Relaxed structures: CSi3

In CSi3, one Si atom in 27 (next to 1 C) was replaced by B or As. All runs used one cell of 36 atoms, in which the atoms and the lattice relaxed.

B substituting for Si (next to 1 C) in CSi3 (P3m1), 1 in 27, relaxed in r2SCAN (VASP):
{"group": "R3m", "cell": {"a": 10.116, "c": 17.456}, "sites": [["B", "3a", 0, 0, 0.0382], ["C", "3a", 0, 0, 0.1361], ["C", "3a", 0, 0, 0.478], ["C", "3a", 0, 0, 0.8117], ["C", "18c", 0.0008, 0.3334, 0.4785], ["Si", "3a", 0, 0, 0.3692], ["Si", "3a", 0, 0, 0.703], ["Si", "9b", 0.196, 0.098, 0.982], ["Si", "9b", 0.2188, 0.1094, 0.1736], ["Si", "9b", 0.2205, 0.1103, 0.846], ["Si", "9b", 0.2218, 0.1109, 0.642], ["Si", "9b", 0.222, 0.111, 0.3081], ["Si", "9b", 0.2221, 0.4442, 0.1755], ["Si", "18c", 0.0037, 0.3349, 0.7019]]}

B substituting for Si (next to 1 C) in CSi3 (P3m1), 1 in 27, relaxed in PBEsol (VASP):
{"group": "R3m", "cell": {"a": 10.009, "c": 17.565}, "sites": [["B", "3a", 0, 0, 0.0411], ["C", "3a", 0, 0, 0.1361], ["C", "3a", 0, 0, 0.4782], ["C", "3a", 0, 0, 0.8121], ["C", "18c", 0.0013, 0.3338, 0.479], ["Si", "3a", 0, 0, 0.3704], ["Si", "3a", 0, 0, 0.7045], ["Si", "9b", 0.1931, 0.0966, 0.9811], ["Si", "9b", 0.2189, 0.1094, 0.1729], ["Si", "9b", 0.2202, 0.1101, 0.8458], ["Si", "9b", 0.2217, 0.4435, 0.9731], ["Si", "9b", 0.2219, 0.1109, 0.6402], ["Si", "9b", 0.2221, 0.4442, 0.1745], ["Si", "18c", 0.0036, 0.3338, 0.7035]]}

As substituting for Si (next to 1 C) in CSi3 (P3m1), 1 in 27, relaxed in r2SCAN (VASP):
{"group": "R3m", "cell": {"a": 10.24, "c": 17.604}, "sites": [["As", "3a", 0, 0, 0.0293], ["C", "3a", 0, 0, 0.1448], ["C", "3a", 0, 0, 0.4783], ["C", "3a", 0, 0, 0.8135], ["C", "18c", 0.0003, 0.3341, 0.1452], ["Si", "3a", 0, 0, 0.369], ["Si", "3a", 0, 0, 0.7041], ["Si", "9b", 0.2167, 0.4333, 0.6427], ["Si", "9b", 0.2204, 0.1102, 0.6432], ["Si", "9b", 0.2212, 0.4425, 0.8426], ["Si", "9b", 0.2213, 0.1106, 0.5099], ["Si", "9b", 0.2217, 0.1108, 0.3093], ["Si", "9b", 0.2218, 0.4435, 0.5095], ["Si", "18c", 0.0011, 0.3314, 0.3697]]}

As substituting for Si (next to 1 C) in CSi3 (P3m1), 1 in 27, relaxed in PBEsol (VASP):
{"group": "R3m", "cell": {"a": 10.116, "c": 17.74}, "sites": [["As", "3a", 0, 0, 0.029], ["C", "3a", 0, 0, 0.1441], ["C", "3a", 0, 0, 0.4791], ["C", "3a", 0, 0, 0.8147], ["C", "18c", 0.0002, 0.3327, 0.4791], ["Si", "3a", 0, 0, 0.3711], ["Si", "3a", 0, 0, 0.7066], ["Si", "9b", 0.215, 0.4299, 0.6414], ["Si", "9b", 0.2198, 0.1099, 0.6419], ["Si", "9b", 0.2208, 0.1104, 0.3072], ["Si", "9b", 0.2215, 0.1107, 0.5096], ["Si", "9b", 0.2216, 0.4432, 0.5093], ["Si", "9b", 0.2217, 0.4434, 0.8412], ["Si", "18c", 0.0014, 0.3302, 0.3715]]}
